Crystal record: ZrMoCl4 (P2/m)

ZrMoCl4 was modelled from TiMoCl4 (P2/m; itself made from TiCl2 by substitution) by replacing Ti by Zr.

VASP relaxed the cell in rev-vdW-DF2, with PBE PAW potentials (Cl, Zr_sv, Mo_sv), a 500 eV cutoff, Gaussian smearing of 0.1 eV.

Computing times, on virtual CPUs of a shared server
Method | k-points | One run
rev-vdW-DF2 (VASP) | 7×12×6 | 96 s on 4 CPUs
One run is the wall time to compute the 6-atom cell from scratch, at fixed geometry with those k-points, plus any analysis of its bands, orbitals and charges, which differs between methods.

A machine-learned potential finds that this structure, once disturbed, distorts and gains at least 82 meV per atom. The density of states is a broadened average over interpolated bands, and can be 20% or more from the value at the Fermi level itself.

data_ZrMoCl4
_symmetry_space_group_name_H-M 'P2/m'
_symmetry_Int_Tables_number 10
_cell_length_a 5.511
_cell_length_b 3.279
_cell_length_c 6.573
_cell_angle_alpha 90
_cell_angle_beta 90.76
_cell_angle_gamma 90
loop_
_atom_site_label
_atom_site_fract_x
_atom_site_fract_y
_atom_site_fract_z
Cl1 0.1569 0.5 0.2593
Cl2 0.6753 0 0.269
Zr1 0.5 0.5 0
Mo1 0 0 0

Method | Formation energy (eV/atom) | Volume per atom (Å³) | Density of states at E_F (states/eV per atom)
rev-vdW-DF2 | −1.276 | 19.79 | 0.32

It has no band gap in rev-vdW-DF2, and the states at the Fermi level are mainly Mo d and Zr d.